Computed properties of TaZrN2 (P-62m)

This crystal was derived from TaNbN2 (P-62m; itself made from TaN by substitution) by replacing Nb by Zr.

Method
Our DFT code relaxed the cell in r2SCAN, with our DFT code's soft PAW datasets, plane waves to 500 eV, Gaussian smearing of 0.1 eV. A copy was also relaxed with PBEsol (our DFT code).

Computing times, on virtual CPUs of a shared AMD EPYC server
Method | k-points | One run
r2SCAN (our DFT code) | 7×7×6 | 60 s on 1 CPU
PBEsol (our DFT code) | 7×7×6 | 37 s on 1 CPU
MS2 (GPAW) | 7×7×6 | not given
rMS-RPBEl (VASP) | 7×7×6 | not given
HSE06 (our DFT code) | 7×7×6 | 61 s on 6 CPUs
One run is the wall time to compute the 12-atom cell from scratch, at fixed geometry with those k-points, plus any analysis of its bands, orbitals and charges, which differs between methods.

The resistivity is only the part that phonons cause in a perfect, ordered crystal, by the Boltzmann equation with harmonic phonons and no thermal expansion. In tests, half of 74 compounds measured 1.1 to 2 times r2SCAN's value, or 1.2 to 2.1 times PBEsol's, in part from their defects. A quarter measured more, carbides often several times as much, and a few about a third less than was computed. Spin-orbit coupling is left out, and can matter with Ta: in tests with Ta, W, Re, Ir and Pt, leaving it out put the resistivity 4 to 36% low. The mean over directions is the inverse of the mean conductivity, and is near a polycrystal's value.

Structure
Hexagonal, P-62m (No. 189), with a = 5.240 Å, c = 5.803 Å
N 6i (0, 0.3345, 0.255)
Zr 1b (0, 0, 1/2), 2c (1/3, 2/3, 0)
Ta 1a (0, 0, 0), 2d (1/3, 2/3, 1/2)

Properties
Formation energy (eV/atom): r2SCAN gives −1.368, PBEsol gives −1.381
Volume per atom (Å³): r2SCAN gives 11.50, PBEsol gives 11.29
Resistivity from phonons at 300 K (mean over directions), in μΩ cm: r2SCAN gives 31.0, PBEsol gives 22.2
Bulk modulus (GPa): PBEsol gives 293

It has no band gap in r2SCAN, and the states at the Fermi level are mainly Ta d and Zr d. It has none in HSE06 either.

Stability
At 0 K, r2SCAN finds no imaginary vibration in a supercell of 96 atoms.